Orthorhombic PbSiGe6C2 from first principles

PbSiGe6C2 was built from SnGe3C (Imm2; itself made from Ge by substitution) by replacing Sn by Si, then making a 1 + 1 superlattice of Si and Pb (001) planes (on the ordered crystal's own axes).

Method
Structure relaxed by r2SCAN in the program VASP. Relaxed separately: PBEsol (VASP) and the machine-learned potential SevenNet-l3i5.

Computing times, on virtual CPUs of a shared Intel Xeon server
Method | k-points | One run
r2SCAN (VASP) | 9×9×9 | 3.7 min on 8 CPUs
PBEsol (VASP) | 9×9×9 | 3.6 min on 4 CPUs
rSCAN (VASP) | 9×9×9 | 6.7 min on 2 CPUs
r2SCAN-L (VASP) | 9×9×9 | 3.6 min on 8 CPUs
SevenNet-l3i5 | n/a | under 1 s on 1 CPU
One run is the wall time to compute the 10-atom cell from scratch, at fixed geometry with those k-points, plus any analysis of its bands, orbitals and charges, which differs between methods.

An atom moved by 0.9 Å as the cell relaxed, so its bonds may not be those that it was built with. The cell's proportions changed by 33% as it relaxed. A machine-learned potential finds that this structure, once disturbed, distorts and gains at least 23 meV per atom. The formation energy's elemental references include diamond-cubic C. The density of states is a broadened average over interpolated bands, and can be 20% or more from the value at the Fermi level itself.

Structure
Orthorhombic, Imm2 (No. 44), with a = 3.193 Å, b = 21.690 Å, c = 5.201 Å
C 4d (0, 0.2177, 0.030)
Ge 4d (0, 0.3818, 0.063), 4d (0, 0.1315, 0.178), 4d (0, 0.2815, 0.304)
Pb 2a (0, 0, 0.044)
Si 2b (0, 1/2, 0.057)

Stability
At 0 K, SevenNet-l3i5 finds it unstable, with imaginary vibration in a supercell of 80 atoms (down to 193i cm⁻¹). In r2SCAN it is unstable against its elements.

Properties
Formation energy (eV/atom): r2SCAN gives 0.478, PBEsol gives 0.418, SevenNet-l3i5 gives 0.394
Volume per atom (Å³): r2SCAN gives 18.01, PBEsol gives 17.67, SevenNet-l3i5 gives 18.65
Density of states within 0.4 eV of E_F (states/eV per atom): r2SCAN gives 0.23, PBEsol gives 0.25

It has no band gap in r2SCAN. With 11×11×11 k-points in place of 9×9×9, r2SCAN gives a density of states within 0.4 eV of E_F of 0.21 states/eV per atom.